Relaxed structures: GaAlPSb

In GaAlPSb, every P atom was replaced by N or As. Each began in the structure of GaAlPSb, and the atoms and the lattice relaxed within its symmetry.

GaAlPSb (P3m1), relaxed in LDA (VASP):
{"group": "P3m1", "cell": {"a": 4.049, "c": 6.7}, "sites": [["Al", "1a", 0, 0, 0.4762], ["Ga", "1c", "2/3", "1/3", 0.0249], ["P", "1c", "2/3", "1/3", 0.376], ["Sb", "1a", 0, 0, 0.8727]]}

GaAlAsSb (P3m1), held on the lattice of GaAlPSb, relaxed in LDA (VASP):
{"group": "P3m1", "cell": {"a": 4.05, "c": 6.698}, "sites": [["Al", "1a", 0, 0, 0.4832], ["As", "1c", "2/3", "1/3", 0.3762], ["Ga", "1c", "2/3", "1/3", 0.0175], ["Sb", "1a", 0, 0, 0.8728]]}
